Relaxed structures: Li4WO4

Films of Li4WO4 with (101) faces were cut to different thicknesses. Each has the bulk's composition, and bare surfaces. Indices refer to the conventional cell of the ordered crystal (I4/m). The in-plane lattice was held at the bulk's, and all atoms relaxed.

Li4WO4 (I4/m), relaxed in PBEsol (VASP):
{"group": "I4/m", "cell": {"a": 7.742, "c": 3.053}, "sites": [["Li", "8h", 0.1521, 0.3269, 0], ["O", "8h", 0.0786, 0.7638, 0], ["W", "2a", 0, 0, 0]]}

The (101) surface of Li4WO4 (I4/m), 5.8 Å film, relaxed in PBEsol (VASP):
18
Lattice="5.6826 0.0125 0 -0.422 5.6669 0 0 0 17.8039" pbc="T T F"
Li 4.188 3.064 6.464
O 3.387 1.351 6.77
Li 2.022 5.363 6.9
O 0.102 2.314 7.248
W 5.04 0.613 7.268
O 3.721 4.592 7.515
Li 1.88 1.905 7.861
O 0.511 5.567 8.089
Li 5.38 3.803 8.473
Li 2.962 4.299 9.331
O 2.148 2.522 9.715
Li 1.201 0.518 9.943
O 4.621 3.509 10.289
W 3.723 1.822 10.536
O 2.979 0.109 10.556
Li 0.637 2.726 10.904
O 5.377 1.084 11.034
Li 4.154 5.038 11.34

The (101) surface of Li4WO4 (I4/m), 8.7 Å film, relaxed in PBEsol (VASP):
27
Lattice="5.6826 0.0125 0 -0.422 5.6669 0 0 0 20.6989" pbc="T T F"
Li 4.027 3.22 6.59
O 3.238 1.505 6.847
Li 1.949 5.47 7.066
O -0.036 2.527 7.292
O 3.603 4.755 7.595
W 4.781 0.901 7.718
Li 1.683 1.996 7.869
O 0.802 0.118 8.067
Li 5.344 4.025 8.434
Li 3.12 4.112 9.398
O 2.321 2.303 9.664
Li 1.408 0.448 9.925
O 4.854 3.43 10.126
W 3.948 1.619 10.349
O 2.62 5.475 10.573
Li 0.806 2.778 10.774
O 5.576 0.934 11.035
Li 4.354 4.793 11.301
Li 2.13 4.88 12.265
O 1.412 3.107 12.632
Li 0.531 1.229 12.83
W 3.115 2.337 12.98
O 3.871 4.15 13.104
O 2.25 0.698 13.407
Li -0.157 3.422 13.633
O 4.658 1.733 13.852
Li 3.869 0.017 14.109

The (101) surface of Li4WO4 (I4/m), 11.6 Å film, relaxed in PBEsol (VASP):
36
Lattice="5.6826 0.0125 0 -0.422 5.6669 0 0 0 23.5938" pbc="T T F"
Li 4.243 2.987 6.433
O 3.454 1.285 6.731
Li 2.128 5.283 6.903
O 0.182 2.254 7.158
W 5.1 0.568 7.279
O 3.816 4.525 7.447
Li 1.947 1.823 7.796
O 0.599 5.507 8.005
Li -0.172 3.729 8.383
Li 3.153 4.077 9.315
O 2.35 2.289 9.59
Li 1.429 0.458 9.847
O 4.818 3.298 10.091
O 2.737 5.547 10.532
W 3.895 1.669 10.614
Li 0.862 2.679 10.775
O -0.058 0.882 11.022
Li 4.451 4.774 11.297
Li 2.156 4.934 12.297
O 1.404 3.146 12.572
Li 0.485 1.35 12.819
W 3.134 2.372 12.98
O 3.87 4.162 13.062
O 2.211 0.743 13.503
Li -0.082 3.571 13.747
O 4.68 1.752 14.004
Li 3.454 5.631 14.279
Li 1.518 0.3 15.211
O 0.326 4.189 15.589
Li 5.082 2.218 15.798
O 2.791 5.183 16.147
W 1.929 3.473 16.315
O 1.165 1.775 16.436
Li 4.48 4.425 16.691
O 3.575 2.756 16.863
Li 2.787 1.055 17.161
